Relaxed structures: Mg2InGa

One point defect at a time was put into Mg2InGa: In-on-Mg antisite; Ga vacancy. The perfect cell has 32 atoms. Its lattice was held, and the atoms relaxed.

Mg2InGa (P4/mmm), relaxed in r2SCAN (our DFT code):
{"group": "P4/mmm", "cell": {"a": 3.166, "c": 8.235}, "sites": [["Ga", "1d", 0.5, 0.5, 0.5], ["In", "1c", 0.5, 0.5, 0], ["Mg", "2g", 0, 0, 0.2753]]}

Mg2InGa (P4/mmm), relaxed in PBEsol (VASP):
{"group": "P4/mmm", "cell": {"a": 3.168, "c": 8.161}, "sites": [["Ga", "1d", 0.5, 0.5, 0.5], ["In", "1c", 0.5, 0.5, 0], ["Mg", "2g", 0, 0, 0.2739]]}

Mg2InGa (P4/mmm), relaxed in GAM (VASP):
{"group": "P4/mmm", "cell": {"a": 3.235, "c": 8.163}, "sites": [["Ga", "1d", 0.5, 0.5, 0.5], ["In", "1c", 0.5, 0.5, 0], ["Mg", "2g", 0, 0, 0.2712]]}

Mg2InGa (P4/mmm), relaxed in rVV10 (our DFT code):
{"group": "P4/mmm", "cell": {"a": 3.265, "c": 8.179}, "sites": [["Ga", "1d", 0.5, 0.5, 0.5], ["In", "1c", 0.5, 0.5, 0], ["Mg", "2g", 0, 0, 0.2735]]}

A neutral In-on-Mg antisite in Mg2InGa (P4/mmm), 32-atom cell, relaxed in r2SCAN (our DFT code):
{"group": "I4mm", "cell": {"a": 8.955, "c": 16.47}, "sites": [["Ga", "8d", 0, 0.2709, 0.7498], ["Ga", "8d", 0, 0.2793, 0.2516], ["In", "2a", 0, 0, 0.1512], ["In", "8d", 0, 0.2407, 0.5004], ["In", "8d", 0, 0.2431, 0.9981], ["Mg", "2a", 0, 0, 0.3499], ["Mg", "2a", 0, 0, 0.6495], ["Mg", "2a", 0, 0, 0.8506], ["Mg", "4b", 0, 0.5, 0.1236], ["Mg", "4b", 0, 0.5, 0.3769], ["Mg", "8c", 0.249, 0.249, 0.1373], ["Mg", "8c", 0.2492, 0.2492, 0.3623]]}

A neutral In-on-Mg antisite in Mg2InGa (P4/mmm), 32-atom cell, relaxed in PBEsol (VASP):
{"group": "I4mm", "cell": {"a": 8.959, "c": 16.322}, "sites": [["Ga", "8d", 0, 0.2683, 0.7499], ["Ga", "8d", 0, 0.276, 0.2515], ["In", "2a", 0, 0, 0.1488], ["In", "8d", 0, 0.2413, 0.5005], ["In", "8d", 0, 0.2435, 0.998], ["Mg", "2a", 0, 0, 0.3516], ["Mg", "2a", 0, 0, 0.6476], ["Mg", "2a", 0, 0, 0.8524], ["Mg", "4b", 0, 0.5, 0.1244], ["Mg", "4b", 0, 0.5, 0.3761], ["Mg", "8c", 0.2492, 0.2492, 0.1369], ["Mg", "8c", 0.2492, 0.2492, 0.3628]]}

A neutral In-on-Mg antisite in Mg2InGa (P4/mmm), 32-atom cell, relaxed in GAM (VASP):
{"group": "I4mm", "cell": {"a": 9.15, "c": 16.326}, "sites": [["Ga", "8d", 0, 0.2526, 0.7504], ["Ga", "8d", 0, 0.2594, 0.2518], ["In", "2a", 0, 0, 0.1378], ["In", "8d", 0, 0.2474, 0.4998], ["In", "8d", 0, 0.2512, 0.9981], ["Mg", "2a", 0, 0, 0.361], ["Mg", "2a", 0, 0, 0.6374], ["Mg", "2a", 0, 0, 0.8632], ["Mg", "4b", 0, 0.5, 0.1327], ["Mg", "4b", 0, 0.5, 0.3676], ["Mg", "8c", 0.2495, 0.2495, 0.6355], ["Mg", "8c", 0.2498, 0.2498, 0.3645]]}

A neutral In-on-Mg antisite in Mg2InGa (P4/mmm), 32-atom cell, relaxed in rVV10 (our DFT code):
{"group": "I4mm", "cell": {"a": 9.235, "c": 16.358}, "sites": [["Ga", "8d", 0, 0.2617, 0.7501], ["Ga", "8d", 0, 0.2694, 0.2523], ["In", "2a", 0, 0, 0.1434], ["In", "8d", 0, 0.2431, 0.5005], ["In", "8d", 0, 0.2469, 0.9971], ["Mg", "2a", 0, 0, 0.3551], ["Mg", "2a", 0, 0, 0.6443], ["Mg", "2a", 0, 0, 0.8559], ["Mg", "4b", 0, 0.5, 0.1277], ["Mg", "4b", 0, 0.5, 0.3731], ["Mg", "8c", 0.2492, 0.2492, 0.3633], ["Mg", "8c", 0.2499, 0.2499, 0.1365]]}

A neutral Ga vacancy in Mg2InGa (P4/mmm), 32-atom cell, relaxed in r2SCAN (our DFT code):
{"group": "I4/mmm", "cell": {"a": 8.955, "c": 16.47}, "sites": [["Ga", "2b", 0, 0, 0.5], ["Ga", "4c", 0, 0.5, 0], ["Ga", "8h", 0.2471, 0.2471, 0.5], ["In", "4d", 0, 0.5, 0.25], ["In", "4e", 0, 0, 0.2411], ["In", "8f", 0.25, 0.25, 0.25], ["Mg", "16n", 0, 0.2484, 0.3847], ["Mg", "16n", 0, 0.2492, 0.1084]]}

A neutral Ga vacancy in Mg2InGa (P4/mmm), 32-atom cell, relaxed in PBEsol (VASP):
{"group": "I4/mmm", "cell": {"a": 8.959, "c": 16.322}, "sites": [["Ga", "2b", 0, 0, 0.5], ["Ga", "4c", 0, 0.5, 0], ["Ga", "8h", 0.2455, 0.2455, 0.5], ["In", "4d", 0, 0.5, 0.25], ["In", "4e", 0, 0, 0.2407], ["In", "8f", 0.25, 0.25, 0.25], ["Mg", "16n", 0, 0.2477, 0.1083], ["Mg", "16n", 0, 0.2487, 0.3837]]}

A neutral Ga vacancy in Mg2InGa (P4/mmm), 32-atom cell, relaxed in GAM (VASP):
{"group": "I4/mmm", "cell": {"a": 9.15, "c": 16.326}, "sites": [["Ga", "2b", 0, 0, 0.5], ["Ga", "4c", 0, 0.5, 0], ["Ga", "8h", 0.2447, 0.2447, 0.5], ["In", "4d", 0, 0.5, 0.25], ["In", "4e", 0, 0, 0.2491], ["In", "8f", 0.25, 0.25, 0.25], ["Mg", "16n", 0, 0.2433, 0.11], ["Mg", "16n", 0, 0.2506, 0.3838]]}

A neutral Ga vacancy in Mg2InGa (P4/mmm), 32-atom cell, relaxed in rVV10 (our DFT code):
{"group": "I4/mmm", "cell": {"a": 9.235, "c": 16.358}, "sites": [["Ga", "2b", 0, 0, 0.5], ["Ga", "4c", 0, 0.5, 0], ["Ga", "8h", 0.2499, 0.2499, 0.5], ["In", "4d", 0, 0.5, 0.25], ["In", "4e", 0, 0, 0.2422], ["In", "8f", 0.25, 0.25, 0.25], ["Mg", "16n", 0, 0.2474, 0.1086], ["Mg", "16n", 0, 0.2481, 0.386]]}
